Relaxed structures: RuN2

In RuN2, one Ru atom in 8 was replaced by Mo or Bi. All runs used one cell of 24 atoms, in which the atoms and the lattice relaxed.

RuN2 (Pnnm), relaxed in r2SCAN+SOC:
{"group": "Pnnm", "cell": {"a": 4.068, "b": 4.888, "c": 2.709}, "sites": [["N", "4g", 0.1218, 0.591, 0], ["Ru", "2a", 0, 0, 0]]}

Mo substituting for Ru in RuN2 (Pnnm), 1 in 8, relaxed in r2SCAN:
24
Lattice="-4.1239 4.9949 0 -3.9489 -4.8468 0 4.0364 -0.074 5.468" pbc="T T T"
N -1.468 0.41 1.346
Ru -2.02 -2.475 1.357
N -2.48 -0.451 1.362
N -6.55 -0.424 1.382
N -5.547 0.489 1.376
Ru -2.081 2.466 1.373
N -3.52 -2.844 2.749
N -0.485 -2.034 2.731
Ru -4.019 0.047 2.684
N -3.608 2.077 2.713
N -0.573 2.886 2.731
Ru 0.017 -0.027 2.778
Ru -1.993 -2.455 4.089
N -2.514 -0.498 4.08
N 1.556 -0.525 4.1
N 2.568 0.336 4.116
N -1.511 0.415 4.085
Ru -2.108 2.446 4.105
N 0.451 -2.716 5.465
N -0.559 -1.857 5.465
Ru 0.003 0.062 5.465
Mo -3.829 0.324 5.465
N 0.41 2.084 5.465
N -0.567 2.971 5.465

Mo substituting for Ru in RuN2 (Pnnm), 1 in 8, relaxed in PBEsol:
24
Lattice="-4.1431 4.9753 0 -3.9198 -4.7887 0 4.0314 -0.0933 5.4065" pbc="T T T"
Ru -2.014 -2.455 1.338
N -2.478 -0.448 1.345
N -1.463 0.421 1.338
N -6.529 -0.401 1.371
N -5.524 0.513 1.364
Ru -2.098 2.447 1.357
N -3.507 -2.802 2.715
N -0.484 -2.009 2.697
Ru 0.023 -0.025 2.734
Ru -4.009 0.069 2.667
N -3.619 2.08 2.685
N -0.595 2.873 2.703
Ru -1.987 -2.435 4.044
N -2.498 -0.495 4.03
N -1.493 0.419 4.036
N 1.554 -0.541 4.055
N 2.569 0.328 4.062
Ru -2.125 2.427 4.063
N 0.456 -2.688 5.403
N -0.556 -1.831 5.403
Ru 0.018 0.071 5.403
Mo -3.818 0.332 5.403
N 0.393 2.081 5.403
N -0.595 2.967 5.403

Mo substituting for Ru in RuN2 (Pnnm), 1 in 8, relaxed in r2SCAN+SOC:
24
Lattice="-4.1246 4.9952 0 -3.9492 -4.8468 0 4.0369 -0.0742 5.4695" pbc="T T T"
N -1.469 0.412 1.346
Ru -2.019 -2.474 1.356
N -2.481 -0.45 1.362
N -6.551 -0.423 1.382
N -5.548 0.49 1.377
Ru -2.082 2.467 1.374
N -0.485 -2.035 2.731
Ru -4.02 0.046 2.684
N -3.608 2.077 2.712
N -0.573 2.886 2.732
N -3.52 -2.844 2.751
Ru 0.017 -0.028 2.779
Ru -1.994 -2.454 4.09
N -2.514 -0.497 4.082
N 1.556 -0.525 4.101
N 2.568 0.338 4.117
N -1.511 0.416 4.086
Ru -2.107 2.447 4.107
N 0.45 -2.718 5.466
N -0.559 -1.859 5.466
Ru 0.003 0.061 5.466
Mo -3.829 0.322 5.466
N 0.41 2.083 5.466
N -0.568 2.97 5.466

Bi substituting for Ru in RuN2 (Pnnm), 1 in 8, relaxed in r2SCAN:
{"group": "C2/m", "cell": {"a": 8.141, "b": 11.35, "c": 6.372, "beta": 129.26}, "sites": [["Bi", "2a", 0, 0, 0], ["N", "4i", 0.1384, 0.5, 0.4036], ["N", "4i", 0.1503, 0, 0.451], ["N", "8j", 0.1436, 0.2495, 0.4095], ["N", "8j", 0.2347, 0.372, 0.0913], ["N", "8j", 0.24, 0.1391, 0.0959], ["Ru", "2b", 0, 0.5, 0], ["Ru", "4g", 0, 0.2626, 0], ["Ru", "4h", 0, 0.137, 0.5], ["Ru", "4h", 0, 0.3751, 0.5]]}

Bi substituting for Ru in RuN2 (Pnnm), 1 in 8, relaxed in PBEsol:
{"group": "C2/m", "cell": {"a": 8.126, "b": 11.218, "c": 6.341, "beta": 129.34}, "sites": [["Bi", "2a", 0, 0, 0], ["N", "4i", 0.137, 0.5, 0.4018], ["N", "4i", 0.1506, 0, 0.4527], ["N", "8j", 0.1427, 0.2498, 0.4084], ["N", "8j", 0.235, 0.3722, 0.0928], ["N", "8j", 0.2414, 0.1401, 0.0975], ["Ru", "2b", 0, 0.5, 0], ["Ru", "4g", 0, 0.2622, 0], ["Ru", "4h", 0, 0.1362, 0.5], ["Ru", "4h", 0, 0.3741, 0.5]]}

Bi substituting for Ru in RuN2 (Pnnm), 1 in 8, relaxed in r2SCAN+SOC:
{"group": "C2/m", "cell": {"a": 8.144, "b": 11.355, "c": 6.372, "beta": 129.25}, "sites": [["Bi", "2a", 0, 0, 0], ["N", "4i", 0.1387, 0.5, 0.4041], ["N", "4i", 0.1505, 0, 0.452], ["N", "8j", 0.1437, 0.2493, 0.4096], ["N", "8j", 0.2346, 0.3721, 0.0912], ["N", "8j", 0.2407, 0.1394, 0.096], ["Ru", "2b", 0, 0.5, 0], ["Ru", "4g", 0, 0.2621, 0], ["Ru", "4h", 0, 0.1371, 0.5], ["Ru", "4h", 0, 0.3749, 0.5]]}
